Cubic LiInFe4O8 from first principles

The starting structure is that of CdGa2O4 (Fd-3m), with Ga replaced by Fe and Cd replaced by equal parts of Li and In in one ordered arrangement.

How was it computed?
Structure relaxed by PBEsol in the program VASP. Also run on that structure: rSCAN (VASP). Relaxed separately: the machine-learned potential MACE-MPA-0.

Computing times, on virtual CPUs of a shared server
Method | k-points | One run
PBEsol (VASP) | 7×7×7 | 7.1 min on 2 CPUs
rSCAN (VASP) | 7×7×7 | 12 min on 2 CPUs
MACE-MPA-0 | n/a | under 1 s on 1 CPU
One run is the wall time to compute the 14-atom cell from scratch, at fixed geometry with those k-points, plus any analysis of its bands, orbitals and charges, which differs between methods.

Bulk LiInFe4O8 was computed with parallel spins. At its relaxed geometry under PBEsol, one antiparallel start ends about 190 meV per magnetic atom lower, so the moment, gap and stability given are not the ground state's.

Where are the atoms?
The crystal is cubic (F-43m). Its primitive cell in extended XYZ format, in Å:
14
Lattice="0 4.2272 4.2272 4.2272 0 4.2272 4.2272 4.2272 0" pbc="T T T"
Li 2.114 2.114 2.114
O 0.96 3.267 3.267
O 5.41 5.41 5.41
O 3.044 5.41 3.044
O 3.044 3.044 5.41
O 3.267 0.96 3.267
O 3.267 3.267 0.96
O 5.41 3.044 3.044
O 0.96 0.96 0.96
Fe 5.247 7.434 5.247
Fe 5.247 5.247 7.434
Fe 7.434 7.434 7.434
Fe 7.434 5.247 5.247
In 4.227 4.227 4.227

What does the calculation predict?
Band gap (eV): PBEsol gives 0.00, rSCAN gives 0.37
Formation energy (eV/atom): PBEsol gives −1.325
Spin moment per atom (μB): PBEsol gives 1.17, rSCAN gives 1.43
Volume per atom (Å³): PBEsol gives 10.79, MACE-MPA-0 gives 11.69

It has no band gap in PBEsol, and the states at the Fermi level are mainly Fe d and O p. In Quantum ESPRESSO, PBEsol gives a spin moment per atom of 1.27 μB. With 10×10×10 k-points in place of 7×7×7, PBEsol converged to another spin state.

What is known of its stability?
At 0 K, MACE-MPA-0 finds no imaginary vibration at the zone centre.